Relaxed structures: In3AlO6

Shear strain was applied to In3AlO6 between [1-100] and [0001]. The strain is the decrease of the right angle between them, in hundredths of a radian. Only the atoms relaxed in the strained cells.

In3AlO6 (R3), +1.8% shear strain between [1-100] and [0001], relaxed in PBE (VASP):
10
Lattice="-1.5996 -4.766 -2.6966 3.071 -4.724 0 -1.5996 -4.766 2.6966" pbc="T T T"
O 0.163 -5.834 -1.992
O -1.437 -8.348 -1.001
O 1.464 -8.323 -0.68
In -0.112 -12.325 0.001
Al -0.08 -9.281 0.001
In -0.05 -5.107 0
In -0.012 -2.032 -0.002
O -1.881 -5.859 0.802
O 1.562 -5.831 1.186
O -0.258 -8.342 1.684

In3AlO6 (R3), +3.6% shear strain between [1-100] and [0001], relaxed in PBE (VASP):
10
Lattice="-1.6424 -4.78 -2.6966 3.0282 -4.6959 0 -1.6424 -4.78 2.6966" pbc="T T T"
O 0.108 -5.826 -1.995
O -1.512 -8.358 -1.003
O 1.38 -8.308 -0.679
In -0.223 -12.326 0.003
Al -0.161 -9.28 0.001
In -0.099 -5.106 0
In -0.023 -2.031 -0.003
O -1.929 -5.877 0.799
O 1.509 -5.821 1.189
O -0.332 -8.346 1.689

In3AlO6 (R3), +5.4% shear strain between [1-100] and [0001], relaxed in PBE (VASP):
10
Lattice="-1.6851 -4.7941 -2.6966 2.9855 -4.6679 0 -1.6851 -4.7941 2.6966" pbc="T T T"
O 0.052 -5.818 -1.998
O -1.586 -8.369 -1.006
O 1.296 -8.295 -0.679
In -0.335 -12.328 0.004
Al -0.241 -9.279 0.001
In -0.149 -5.106 0
In -0.034 -2.027 -0.003
O -1.977 -5.896 0.795
O 1.456 -5.811 1.192
O -0.406 -8.352 1.694
